Relaxed structures: Ta2Nb2TiC5

In Ta2Nb2TiC5, a fraction x of the Ti atoms was replaced by Hf. Every composition used one cell of 20 atoms with 2 of these sites, and the atoms and the lattice relaxed.

Ta2Nb2TiC5 (C2/m), relaxed in r2SCAN (VASP):
{"group": "C2/m", "cell": {"a": 5.453, "b": 3.147, "c": 12.957, "beta": 98.1}, "sites": [["C", "2a", 0, 0, 0], ["C", "4i", 0.0999, 0.5, 0.7995], ["C", "4i", 0.1989, 0, 0.5965], ["Nb", "4i", 0.1005, 0, 0.3025], ["Ta", "4i", 0.2006, 0.5, 0.1019], ["Ti", "2d", 0, 0.5, 0.5]]}

Ta2Nb2TiC5 (C2/m), relaxed in PBEsol (GPAW):
{"group": "C2/m", "cell": {"a": 5.415, "b": 3.126, "c": 12.867, "beta": 98.09}, "sites": [["C", "2a", 0, 0, 0], ["C", "4i", 0.0996, 0.5, 0.7985], ["C", "4i", 0.1989, 0, 0.5962], ["Nb", "4i", 0.1007, 0, 0.3031], ["Ta", "4i", 0.2006, 0.5, 0.1018], ["Ti", "2d", 0, 0.5, 0.5]]}

Ta4Nb4HfTiC10 (P2/m), relaxed in PBEsol (GPAW):
{"group": "P2/m", "cell": {"a": 5.45, "b": 3.147, "c": 12.971, "beta": 98.11}, "sites": [["C", "1a", 0, 0, 0], ["C", "1e", 0.5, 0.5, 0], ["C", "2m", 0.2077, 0, 0.6021], ["C", "2m", 0.3989, 0, 0.1986], ["C", "2n", 0.0996, 0.5, 0.8013], ["C", "2n", 0.3068, 0.5, 0.4001], ["Hf", "1f", 0, 0.5, 0.5], ["Nb", "2m", 0.1014, 0, 0.2985], ["Nb", "2n", 0.4031, 0.5, 0.7014], ["Ta", "2m", 0.3002, 0, 0.8987], ["Ta", "2n", 0.2014, 0.5, 0.1009], ["Ti", "1g", 0.5, 0, 0.5]]}

Ta2Nb2HfC5 (C2/m), relaxed in r2SCAN (VASP):
{"group": "C2/m", "cell": {"a": 5.523, "b": 3.186, "c": 13.118, "beta": 98.12}, "sites": [["C", "2a", 0, 0, 0], ["C", "4i", 0.1015, 0.5, 0.8042], ["C", "4i", 0.2016, 0, 0.6041], ["Hf", "2d", 0, 0.5, 0.5], ["Nb", "4i", 0.0983, 0, 0.2951], ["Ta", "4i", 0.1995, 0.5, 0.1012]]}

Ta2Nb2HfC5 (C2/m), relaxed in PBEsol (GPAW):
{"group": "C2/m", "cell": {"a": 5.486, "b": 3.167, "c": 13.048, "beta": 98.11}, "sites": [["C", "2a", 0, 0, 0], ["C", "4i", 0.1012, 0.5, 0.8036], ["C", "4i", 0.2019, 0, 0.6052], ["Hf", "2d", 0, 0.5, 0.5], ["Nb", "4i", 0.098, 0, 0.2951], ["Ta", "4i", 0.2001, 0.5, 0.1005]]}
